Computed properties of BaCu2 (P6/mmm)

BaCu2 was derived from NbAu2 (P6/mmm) by replacing Nb by Ba, then replacing Au by Cu.

Method
The geometry is from r2SCAN (our DFT code, 500 eV cutoff) under symmetry constraints. Single-point runs followed with RPA@r2SCAN (VASP). Values from the hybrid HSE06 (our DFT code) and PBEsol (our DFT code) follow a separate relaxation.

Computing times, on virtual CPUs of a shared AMD EPYC server
Method | k-points | One run
r2SCAN (our DFT code) | 8×8×9 | 38 s on 1 CPU
r2SCAN (GPAW) | 8×8×9 | not given
PBEsol (our DFT code) | 8×8×9 | 21 s on 1 CPU
mBEEF (VASP) | 8×8×9 | not given
r2SCAN+SOC (our DFT code) | 8×8×9 | 79 s on 1 CPU
HSE06 (our DFT code) | 7×7×7 | 41 s on 2 CPUs
HSEsol (our DFT code) | 7×7×7 | 44 s on 2 CPUs
RPA@r2SCAN (VASP) | n/a | not given
One run is the wall time to compute the 3-atom cell from scratch, at fixed geometry with those k-points, plus any analysis of its bands, orbitals and charges, which differs between methods. The RPA's time for a cell covers about twenty starts of its program, on the primitive cell and several k-meshes, which count as one run.

The RPA's numerical error is about 5 meV per atom in a crystal with a clear gap and 15 in one without, or at times three times that, so it doesn't resolve smaller differences. The Fermi velocity is from interpolated bands, which at times puts it 10 to 20% too low. HSE06 tends to make a metal's bands too wide and its moments too large, so a GGA is often nearer to measurement. The density of states is a broadened average over interpolated bands, and can be 20% or more from the value at the Fermi level itself.

Structure
The crystal is hexagonal, P6/mmm (No. 191), with a = 4.359 Å, c = 4.479 Å. Its sites are Ba 1a (0, 0, 0); Cu 2d (1/3, 2/3, 1/2).

Stability
At 0 K, r2SCAN finds no imaginary vibration at the zone centre.

Properties
Formation energy (eV/atom): r2SCAN gives 0.009, HSE06 gives −0.040, PBEsol gives 0.034, RPA@r2SCAN gives −0.047
Volume per atom (Å³): r2SCAN gives 24.56, HSE06 gives 25.76, PBEsol gives 23.40
Bulk modulus (GPa): HSE06 gives 35, PBEsol gives 46
Density of states at E_F (states/eV per atom): r2SCAN gives 0.42, HSE06 gives 0.42, PBEsol gives 0.43
Shear modulus (GPa): HSE06 gives 18, PBEsol gives 21
Debye temperature from elasticity (K): HSE06 gives 200, PBEsol gives 212
Highest phonon at Γ (cm⁻¹): r2SCAN gives 150, HSE06 gives 134, PBEsol gives 164
Mean Fermi velocity (10⁵ m/s): r2SCAN gives 5.3, HSE06 gives 5.1, PBEsol gives 5.3

It has no band gap in r2SCAN. It has none in HSE06 or HSEsol either.